Monoclinic MgPb4SnS6 from first principles

The starting structure is that of PbS (Fm-3m), with 1/6 of the Pb replaced by Sn and 1/6 of the Pb replaced by Mg in one ordered arrangement.

PBE: plane-wave DFT (GPAW), gave the structure
HSE06: hybrid DFT (VASP), at the PBE geometry
SevenNet-l3i5: machine-learned potential, relaxed for itself

Computing times, on virtual CPUs of a shared server
Method | k-points | One run
PBE (GPAW) | 4×6×3 | 2 min on 6 CPUs
HSE06 (VASP) | 2×4×2 | not given
SevenNet-l3i5 | n/a | under 1 s on 1 CPU
One run is the wall time to compute the 12-atom cell from scratch, at fixed geometry with those k-points, plus any analysis of its bands, orbitals and charges, which differs between methods.

Spin-orbit coupling is left out of the properties listed below, though the crystal holds Pb. The formation energy's elemental references include the S8 molecule.

The crystal is monoclinic, P2/m (No. 10), with a = 7.176 Å, b = 4.133 Å, c = 10.176 Å, β = 90.2°. Its sites are Mg 1f (0, 1/2, 1/2); S 1d (1/2, 0, 0), 2m (0.152, 0, 0.3551), 1b (0, 1/2, 0), 2n (0.313, 1/2, 0.6485); Sn 1g (1/2, 0, 1/2); Pb 2m (0.164, 0, 0.8225), 2n (0.329, 1/2, 0.1713). Mg has 6 S at 2.71 to 2.77 Å; Sn has 6 S at 2.89 Å; Pb has 6 S at 2.90 to 3.15 Å.

Property | PBE | HSE06 | SevenNet-l3i5
Band gap (eV) | 0.08 | 0.53 | n/a
Formation energy (eV/atom) | −0.639 | n/a | −0.638
Volume per atom (Å³) | 25.15 | n/a | 25.23
Bulk modulus (GPa) | n/a | n/a | 55

The PBE gap is so narrow that the bands may be crossed or inverted.

At 0 K, SevenNet-l3i5 finds no imaginary vibration in a supercell of 24 atoms.